Relaxed structures: Cs3Li2Br5

In Cs3Li2Br5, one Br atom in 15 (3-fold site) was replaced by S, Se or I. All runs used one cell of 30 atoms, in which the atoms and the lattice relaxed.

Cs3Li2Br5 (Cm), relaxed in r2SCAN:
{"group": "Cm", "cell": {"a": 7.57, "b": 25.327, "c": 4.4, "beta": 125.53}, "sites": [["Br", "2a", 0.0043, 0.5, 0.0043], ["Br", "4b", 0.008, 0.118, 0.508], ["Br", "4b", 0.0678, 0.2624, 0.0678], ["Cs", "2a", 0.0028, 0, 0.0028], ["Cs", "4b", 0.4992, 0.122, 0.4992], ["Li", "4b", 0.4711, 0.284, 0.4711]]}

Cs3Li2Br5 (Cm), relaxed in PBEsol:
{"group": "Cm", "cell": {"a": 7.379, "b": 25.136, "c": 4.345, "beta": 126.06}, "sites": [["Br", "2a", 0.0073, 0.5, 0.0074], ["Br", "4b", 0.0105, 0.1174, 0.5105], ["Br", "4b", 0.0525, 0.2658, 0.0525], ["Cs", "2a", 0.0064, 0, 0.0064], ["Cs", "4b", 0.0041, 0.3793, 0.5041], ["Li", "4b", 0.4757, 0.2837, 0.4757]]}

Cs3Li2Br5 (Cm), relaxed in r2SCAN+D4:
{"group": "Cm", "cell": {"a": 7.523, "b": 25.233, "c": 4.38, "beta": 125.6}, "sites": [["Br", "2a", 0.4952, 0, 0.9951], ["Br", "4b", 0.4349, 0.2372, 0.9349], ["Br", "4b", 0.4916, 0.3821, 0.4916], ["Cs", "2a", 0.4965, 0.5, 0.9965], ["Cs", "4b", 0.4998, 0.1218, 0.4998], ["Li", "4b", 0.0283, 0.2161, 0.5283]]}

Cs3Li2Br5 (Cm), relaxed in HSE06:
{"group": "Cm", "cell": {"a": 7.643, "b": 25.389, "c": 4.418, "beta": 125.3}, "sites": [["Br", "2a", 0.0012, 0.5, 0.0012], ["Br", "4b", 0.0061, 0.118, 0.5061], ["Br", "4b", 0.0769, 0.2608, 0.0769], ["Cs", "2a", 0.4988, 0.5, 0.9988], ["Cs", "4b", 0.495, 0.1229, 0.495], ["Li", "4b", 0.4717, 0.2844, 0.4717]]}

Cs3Li2Br5 (Cm), relaxed in LC-ωPBE:
{"group": "Cm", "cell": {"a": 7.551, "b": 25.234, "c": 4.39, "beta": 125.49}, "sites": [["Br", "2a", 0.0025, 0.5, 0.0025], ["Br", "4b", 0.0067, 0.1181, 0.5068], ["Br", "4b", 0.0715, 0.2613, 0.0715], ["Cs", "2a", 0.0012, 0, 0.0012], ["Cs", "4b", 0.4977, 0.1227, 0.4977], ["Li", "4b", 0.4718, 0.2841, 0.4718]]}

S substituting for Br (3-fold site) in Cs3Li2Br5 (Cm), 1 in 15, spin-polarized, relaxed in r2SCAN:
30
Lattice="-4.4419 0.0088 -6.1246 -8.7474 -0.0076 6.0234 -2.2222 12.7021 -3.0802" pbc="T T T"
Li -6.536 5.48 -6.15
Cs -6.608 9.534 -6.146
Br -6.532 6.136 -3.647
Br -11.114 6.058 -3.4
Br -8.83 9.695 -3.199
Br -13.238 9.759 -3.239
Cs -6.626 12.701 -3.151
Br -6.619 0.013 -3.125
Cs -4.439 3.122 -3.118
Cs -8.794 3.153 -3.108
Br -4.403 9.693 -3.13
Li -8.797 7.213 -2.991
Li -4.408 7.228 -2.826
S -13.118 6.526 -0.55
Br -8.752 6.643 -0.503
Br -4.444 6.638 -0.376
Cs -8.791 0.012 -0.088
Br -10.969 2.991 -0.115
Br -6.593 3.015 -0.077
Br -2.238 2.975 -0.092
Cs -11.01 9.534 -0.142
Cs -6.605 9.621 -0.087
Br -13.203 12.667 -0.148
Li -11.015 5.497 0.091
Li -6.628 5.484 0.214
Br -10.968 6.059 2.598
Br -6.572 0.004 2.957
Cs -8.782 3.062 2.992
Li -8.848 7.324 3.215
Cs -8.757 -0.006 5.997

S substituting for Br (3-fold site) in Cs3Li2Br5 (Cm), 1 in 15, spin-polarized, relaxed in PBEsol:
30
Lattice="-4.4399 0.0066 -5.9322 -8.6328 -0.0015 5.754 -2.225 12.592 -2.9761" pbc="T T T"
Li -6.487 5.441 -6.2
Cs -6.541 9.425 -5.938
Br -6.429 6.078 -3.612
Br -11.089 5.983 -3.174
Br -13.167 9.68 -3.219
Br -6.593 0.038 -3.055
Cs -8.72 3.145 -3.066
Cs -4.445 3.062 -3.08
Br -8.773 9.634 -3.144
Li -8.718 7.155 -3.034
Br -4.358 9.635 -3.009
Li -4.376 7.181 -2.749
S -12.954 6.532 -0.555
Br -8.665 6.627 -0.493
Br -4.449 6.653 -0.258
Br -10.85 2.932 -0.171
Cs -10.934 9.442 -0.229
Br -13.091 12.543 -0.225
Cs -8.714 0.01 -0.142
Cs -4.369 0.01 -0.106
Br -2.244 2.936 -0.124
Br -6.535 3 -0.106
Cs -6.562 9.58 -0.138
Li -10.915 5.433 0.007
Li -6.595 5.445 0.199
Br -10.883 5.894 2.566
Cs -10.866 12.575 2.746
Br -6.488 0.023 2.801
Cs -8.673 3.012 2.846
Li -8.827 7.254 3.049

S substituting for Br (3-fold site) in Cs3Li2Br5 (Cm), 1 in 15, spin-polarized, relaxed in r2SCAN+D4:
30
Lattice="-4.4242 0.0094 -6.0887 -8.7058 -0.008 5.9833 -2.2134 12.6445 -3.0633" pbc="T T T"
Li -6.507 5.458 -6.139
Cs -6.576 9.494 -6.111
Br -6.496 6.105 -3.632
Br -11.074 6.026 -3.365
Br -13.181 9.719 -3.225
Br -8.793 9.652 -3.184
Br -6.592 0.011 -3.108
Cs -8.754 3.142 -3.094
Cs -4.423 3.101 -3.106
Br -4.38 9.651 -3.112
Cs -6.598 12.641 -3.134
Li -8.758 7.177 -2.989
Li -4.387 7.195 -2.809
S -13.053 6.509 -0.542
Br -8.71 6.611 -0.502
Br -4.428 6.616 -0.359
Br -13.144 12.61 -0.155
Cs -8.748 0.011 -0.093
Br -10.918 2.974 -0.122
Br -6.562 3.001 -0.081
Br -2.232 2.958 -0.094
Cs -10.96 9.494 -0.15
Cs -6.579 9.585 -0.096
Li -10.964 5.471 0.087
Li -6.6 5.458 0.214
Br -10.919 6.018 2.592
Br -6.541 0.005 2.936
Cs -8.742 3.043 2.97
Li -8.817 7.292 3.191
Cs -8.716 -0.005 5.956

S substituting for Br (3-fold site) in Cs3Li2Br5 (Cm), 1 in 15, spin-polarized, relaxed in HSE06:
30
Lattice="-4.4433 0.0046 -6.1916 -8.7989 -0.0023 6.1248 -2.2238 12.7454 -3.1043" pbc="T T T"
Cs -6.641 9.565 -6.193
Li -6.553 5.493 -6.119
Br -6.576 6.164 -3.657
Br -11.125 6.091 -3.498
Br -8.861 9.723 -3.196
Br -4.424 9.716 -3.164
Br -13.275 9.786 -3.207
Br -6.638 0.005 -3.139
Cs -8.829 3.169 -3.111
Cs -4.436 3.16 -3.118
Li -8.836 7.242 -2.98
Li -4.419 7.25 -2.853
S -13.195 6.504 -0.558
Br -8.8 6.647 -0.517
Br -4.44 6.642 -0.419
Cs -8.829 0.012 -0.055
Br -11.025 3.015 -0.089
Br -6.622 3.028 -0.063
Br -2.232 2.999 -0.075
Cs -11.043 9.557 -0.081
Br -13.253 12.722 -0.094
Cs -4.422 0.003 -0.044
Cs -0.012 0.003 -0.009
Cs -6.631 9.626 -0.04
Li -11.066 5.518 0.124
Li -6.645 5.503 0.208
Br -11.01 6.131 2.606
Br -6.609 -0.001 3.02
Cs -8.826 3.095 3.045
Li -8.854 7.351 3.304

S substituting for Br (3-fold site) in Cs3Li2Br5 (Cm), 1 in 15, spin-polarized, relaxed in LC-ωPBE:
30
Lattice="-4.3956 0.0032 -6.1284 -8.7544 -0.0023 6.0984 -2.1986 12.6304 -3.0707" pbc="T T T"
Br -8.78 12.628 -6.171
Cs -6.583 9.497 -6.139
Li -6.508 5.456 -6.006
Br -6.534 6.088 -3.551
Br -11.032 6.039 -3.462
Cs -8.764 3.135 -3.073
Cs -4.391 3.119 -3.086
Br -8.785 9.639 -3.142
Br -4.38 9.626 -3.132
Br -13.167 9.704 -3.135
Li -8.778 7.169 -2.939
Li -4.373 7.174 -2.813
S -13.119 6.457 -0.495
Br -8.758 6.58 -0.482
Br -4.398 6.587 -0.384
Br -10.953 2.985 -0.067
Br -6.572 2.991 -0.053
Br -2.209 2.975 -0.062
Cs -10.956 9.491 -0.054
Br -13.156 12.611 -0.058
Br -8.769 12.626 -0.059
Cs -8.764 0.012 -0.044
Cs -4.386 0 -0.033
Cs -6.587 9.533 -0.026
Li -10.99 5.47 0.161
Li -6.599 5.453 0.2
Br -10.935 6.068 2.63
Cs -8.771 3.064 3.027
Li -8.784 7.278 3.295
Cs -8.764 0.007 6.081

Se substituting for Br (3-fold site) in Cs3Li2Br5 (Cm), 1 in 15, spin-polarized, relaxed in r2SCAN:
30
Lattice="-4.4481 0.03 -6.1289 -8.7845 -0.0307 6.0441 -2.2241 12.7441 -3.1275" pbc="T T T"
Cs -6.631 9.601 -6.22
Li -6.653 5.488 -6.111
Br -6.587 6.121 -3.608
Br -11.12 6.075 -3.417
Br -13.268 9.81 -3.301
Br -8.851 9.723 -3.236
Br -4.415 9.713 -3.194
Cs -6.651 12.733 -3.201
Br -6.635 0.02 -3.13
Cs -8.827 3.146 -3.106
Cs -4.45 3.135 -3.134
Li -8.827 7.243 -2.983
Li -4.427 7.245 -2.867
Se -13.175 6.558 -0.511
Br -8.773 6.692 -0.473
Br -4.471 6.679 -0.398
Cs -11.039 9.609 -0.193
Br -13.241 12.704 -0.183
Cs -8.806 0.015 -0.076
Br -10.973 2.975 -0.093
Br -6.616 3.026 -0.08
Br -2.274 2.96 -0.086
Cs -6.614 9.669 -0.137
Li -10.971 5.475 0.124
Li -6.639 5.498 0.197
Br -10.999 6.041 2.622
Br -6.59 0.007 2.964
Cs -8.804 3.069 3.043
Li -8.858 7.343 3.052
Cs -8.796 -0.032 6.014

Se substituting for Br (3-fold site) in Cs3Li2Br5 (Cm), 1 in 15, spin-polarized, relaxed in PBEsol:
30
Lattice="-4.4379 0.0205 -5.9282 -8.6707 -0.0207 5.778 -2.22 12.6369 -3.0053" pbc="T T T"
Li -6.62 5.447 -6.145
Cs -6.57 9.486 -6.003
Br -6.513 6.049 -3.543
Br -11.039 5.984 -3.161
Br -13.176 9.715 -3.241
Br -6.599 0.036 -3.055
Cs -8.744 3.11 -3.058
Cs -4.456 3.083 -3.096
Br -8.776 9.665 -3.141
Br -4.376 9.663 -3.067
Li -8.732 7.191 -2.942
Li -4.399 7.197 -2.819
Se -13.021 6.555 -0.486
Br -8.676 6.705 -0.368
Br -4.472 6.701 -0.311
Cs -10.961 9.531 -0.249
Cs -6.55 9.64 -0.161
Br -13.12 12.594 -0.24
Cs -8.725 0.015 -0.117
Cs -4.384 0.001 -0.119
Br -10.849 2.919 -0.137
Br -2.276 2.922 -0.124
Br -6.557 3.012 -0.101
Li -10.872 5.41 0.06
Li -6.58 5.462 0.202
Br -10.913 5.878 2.603
Cs -10.897 12.597 2.732
Br -6.506 0.024 2.817
Li -8.804 7.247 2.808
Cs -8.69 3.029 2.905

Se substituting for Br (3-fold site) in Cs3Li2Br5 (Cm), 1 in 15, spin-polarized, relaxed in r2SCAN+D4:
30
Lattice="-4.432 0.0297 -6.0891 -8.7436 -0.0311 5.9981 -2.2154 12.6937 -3.1073" pbc="T T T"
Cs -6.601 9.564 -6.184
Li -6.626 5.469 -6.097
Br -6.557 6.096 -3.589
Br -11.076 6.045 -3.377
Br -13.215 9.769 -3.286
Br -8.814 9.687 -3.219
Br -4.395 9.677 -3.175
Cs -6.623 12.682 -3.184
Br -6.607 0.021 -3.115
Cs -8.788 3.134 -3.092
Cs -4.439 3.117 -3.119
Li -8.789 7.213 -2.972
Li -4.408 7.215 -2.854
Se -13.11 6.541 -0.505
Br -8.733 6.672 -0.462
Br -4.456 6.66 -0.386
Cs -10.992 9.575 -0.202
Br -13.184 12.652 -0.19
Cs -8.769 0.014 -0.082
Br -2.267 2.948 -0.09
Br -10.923 2.961 -0.102
Br -6.588 3.013 -0.082
Cs -6.584 9.636 -0.144
Li -10.92 5.453 0.12
Li -6.612 5.477 0.198
Br -10.954 5.999 2.616
Br -6.558 0.007 2.939
Cs -8.763 3.052 3.017
Li -8.827 7.308 3.02
Cs -8.756 -0.031 5.966

Se substituting for Br (3-fold site) in Cs3Li2Br5 (Cm), 1 in 15, spin-polarized, relaxed in HSE06:
30
Lattice="-4.4582 0.0303 -6.201 -8.8279 -0.028 6.1322 -2.2319 12.7905 -3.1627" pbc="T T T"
Cs -6.664 9.626 -6.28
Li -6.673 5.504 -6.115
Br -6.624 6.155 -3.647
Br -11.157 6.117 -3.513
Br -8.887 9.749 -3.261
Br -13.316 9.847 -3.317
Br -6.658 0.017 -3.154
Br -4.438 9.735 -3.231
Cs -6.675 12.787 -3.223
Cs -2.245 12.788 -3.179
Cs -8.864 3.17 -3.12
Cs -4.455 3.17 -3.145
Li -8.868 7.271 -2.997
Li -4.441 7.269 -2.895
Se -13.24 6.558 -0.535
Br -8.818 6.693 -0.513
Br -4.476 6.682 -0.44
Cs -11.079 9.626 -0.167
Br -13.296 12.754 -0.157
Cs -8.845 0.021 -0.06
Br -11.029 3 -0.075
Br -6.645 3.045 -0.074
Br -2.271 2.981 -0.074
Cs -6.643 9.68 -0.115
Li -11.019 5.499 0.149
Li -6.666 5.52 0.194
Br -11.036 6.106 2.625
Br -6.626 0.007 3.01
Cs -8.845 3.094 3.089
Li -8.878 7.384 3.142

Se substituting for Br (3-fold site) in Cs3Li2Br5 (Cm), 1 in 15, spin-polarized, relaxed in LC-ωPBE:
30
Lattice="-4.409 0.0302 -6.1313 -8.7797 -0.0298 6.0989 -2.2054 12.6782 -3.1289" pbc="T T T"
Cs -6.606 9.56 -6.226
Br -8.803 12.688 -6.244
Li -6.617 5.468 -6.004
Br -11.051 6.057 -3.466
Br -6.581 6.089 -3.544
Br -4.396 9.644 -3.205
Br -8.81 9.672 -3.203
Br -13.205 9.762 -3.248
Cs -6.613 12.672 -3.176
Cs -8.794 3.137 -3.079
Cs -4.412 3.136 -3.102
Li -8.804 7.205 -2.947
Li -4.396 7.193 -2.856
Se -13.157 6.512 -0.479
Br -8.767 6.641 -0.464
Br -4.43 6.622 -0.411
Br -10.953 2.975 -0.058
Br -6.595 3.007 -0.061
Br -2.244 2.961 -0.061
Cs -10.991 9.557 -0.145
Cs -6.592 9.59 -0.106
Br -13.193 12.644 -0.123
Cs -8.781 0.019 -0.049
Li -10.943 5.454 0.181
Li -6.615 5.471 0.19
Br -10.956 6.036 2.648
Br -6.58 0.002 2.998
Cs -8.787 3.06 3.063
Li -8.803 7.308 3.12
Cs -8.793 -0.025 6.076

I substituting for Br (3-fold site) in Cs3Li2Br5 (Cm), 1 in 15, relaxed in r2SCAN:
30
Lattice="-4.4337 0.0326 -6.2008 -8.8573 -0.0332 6.1935 -2.2162 12.7192 -3.1686" pbc="T T T"
Cs -6.695 9.694 -6.287
Li -6.829 5.456 -5.967
Br -11.033 6.051 -3.595
Br -6.719 6.015 -3.498
Br -13.286 9.753 -3.268
Br -8.861 9.724 -3.212
Br -4.439 9.722 -3.234
Cs -6.658 12.714 -3.197
Br -6.653 0.022 -3.132
Cs -8.88 3.082 -3.096
Cs -4.441 3.123 -3.105
Li -4.441 7.218 -3.049
Li -8.881 7.241 -2.924
Br -4.455 6.686 -0.518
I -13.281 6.639 -0.423
Br -8.842 6.719 -0.412
Br -6.651 2.998 -0.069
Cs -6.626 9.632 -0.079
Cs -11.049 9.697 -0.088
Cs -8.844 0.007 -0.013
Br -11.023 2.947 -0.032
Br -2.264 2.954 -0.037
Li -6.63 5.492 0.12
Li -10.909 5.41 0.242
Br -11.044 5.972 2.68
Li -8.831 7.227 3.045
Br -11.078 -0.002 3.069
Br -6.637 0.006 3.066
Cs -8.833 3.1 3.174
Cs -8.861 -0.032 6.182

I substituting for Br (3-fold site) in Cs3Li2Br5 (Cm), 1 in 15, relaxed in PBEsol:
30
Lattice="-4.3816 0.0319 -5.976 -8.7508 -0.0321 5.9673 -2.1906 12.6532 -3.0523" pbc="T T T"
Cs -6.613 9.673 -6.1
Li -6.747 5.434 -5.764
Br -10.89 5.926 -3.352
Br -6.643 5.895 -3.251
Br -13.129 9.709 -3.157
Br -8.752 9.682 -3.105
Br -4.389 9.689 -3.135
Cs -6.577 12.65 -3.107
Br -6.573 0.022 -3.038
Cs -8.773 3.028 -3.018
Cs -4.39 3.074 -3.029
Li -4.388 7.172 -2.993
Li -8.771 7.2 -2.828
Br -4.395 6.752 -0.403
I -13.13 6.69 -0.311
Br -8.737 6.781 -0.255
Br -6.572 2.975 -0.076
Cs -6.541 9.62 -0.108
Cs -10.928 9.677 -0.122
Cs -8.743 0.01 -0.041
Br -10.896 2.922 -0.049
Br -2.232 2.931 -0.048
Li -6.539 5.475 0.089
Li -10.793 5.386 0.21
Br -10.919 5.843 2.685
Li -8.73 7.17 2.824
Br -10.945 0.003 2.932
Br -6.559 0.003 2.935
Cs -8.725 3.057 3.024
Cs -8.754 -0.033 5.926

I substituting for Br (3-fold site) in Cs3Li2Br5 (Cm), 1 in 15, relaxed in r2SCAN+D4:
30
Lattice="-4.4146 0.0328 -6.1531 -8.8184 -0.0336 6.1453 -2.2065 12.6802 -3.1449" pbc="T T T"
Cs -6.665 9.673 -6.249
Li -6.799 5.443 -5.918
Br -10.981 6.017 -3.547
Br -6.69 5.982 -3.447
Br -13.228 9.721 -3.247
Br -8.821 9.692 -3.193
Br -4.42 9.693 -3.216
Cs -6.629 12.676 -3.178
Br -6.625 0.024 -3.114
Cs -8.841 3.065 -3.078
Cs -4.422 3.105 -3.091
Li -4.422 7.192 -3.03
Li -8.841 7.216 -2.9
Br -4.433 6.683 -0.494
I -13.225 6.631 -0.403
Br -8.804 6.714 -0.384
Br -6.622 2.99 -0.072
Cs -6.596 9.61 -0.087
Cs -11.003 9.674 -0.098
Cs -8.806 0.006 -0.022
Br -10.976 2.938 -0.036
Br -2.254 2.946 -0.04
Li -6.599 5.479 0.117
Li -10.865 5.396 0.238
Br -10.999 5.937 2.679
Br -11.03 0 3.037
Br -6.608 0.004 3.036
Li -8.794 7.198 3.008
Cs -8.793 3.083 3.139
Cs -8.823 -0.032 6.126

I substituting for Br (3-fold site) in Cs3Li2Br5 (Cm), 1 in 15, relaxed in HSE06:
30
Lattice="-4.4528 0.0318 -6.296 -8.8966 -0.0318 6.2895 -2.2264 12.7333 -3.215" pbc="T T T"
Cs -6.683 12.763 -9.498
Br -8.907 12.748 -6.38
Cs -6.722 9.679 -6.341
Li -6.855 5.457 -6.058
Br -11.089 6.096 -3.701
Br -6.739 6.062 -3.615
Br -4.456 9.725 -3.267
Br -13.344 9.763 -3.325
Br -8.903 9.732 -3.247
Cs -6.687 12.729 -3.218
Cs -8.914 3.11 -3.116
Cs -4.458 3.144 -3.126
Li -4.459 7.236 -3.067
Li -8.918 7.253 -2.973
Br -4.477 6.649 -0.57
I -13.341 6.622 -0.487
Br -8.878 6.679 -0.486
Br -6.676 3.004 -0.072
Cs -6.659 9.619 -0.052
Cs -11.098 9.684 -0.061
Cs -8.885 0.012 0.007
Br -11.075 2.957 -0.027
Br -2.274 2.96 -0.026
Li -6.661 5.486 0.133
Li -10.959 5.417 0.242
Br -11.095 6.024 2.661
Br -11.128 -0.008 3.132
Br -6.67 0.014 3.12
Li -8.873 7.25 3.113
Cs -8.879 3.128 3.25

I substituting for Br (3-fold site) in Cs3Li2Br5 (Cm), 1 in 15, relaxed in LC-ωPBE:
30
Lattice="-4.4221 0.0319 -6.1901 -8.8428 -0.0322 6.189 -2.2106 12.6685 -3.1617" pbc="T T T"
Cs -6.675 9.634 -6.264
Li -6.809 5.432 -5.958
Br -11.013 6.055 -3.602
Br -6.701 6.02 -3.515
Br -13.257 9.707 -3.25
Br -8.843 9.683 -3.194
Br -4.429 9.673 -3.222
Cs -6.642 12.664 -3.179
Br -6.637 0.017 -3.118
Cs -8.858 3.088 -3.077
Cs -4.429 3.126 -3.096
Li -4.432 7.192 -3.035
Li -8.861 7.217 -2.92
Br -4.447 6.631 -0.532
I -13.257 6.587 -0.437
Br -8.824 6.662 -0.434
Br -6.635 2.993 -0.061
Cs -11.03 9.636 -0.073
Cs -6.615 9.576 -0.066
Cs -8.829 0.009 -0.004
Cs -0.004 -0.001 -0.005
Br -11.004 2.943 -0.02
Br -2.258 2.948 -0.026
Li -6.617 5.466 0.126
Li -10.891 5.391 0.242
Br -11.025 5.983 2.658
Br -11.057 -0.003 3.078
Br -6.627 0.006 3.073
Li -8.816 7.203 3.056
Cs -8.821 3.106 3.179
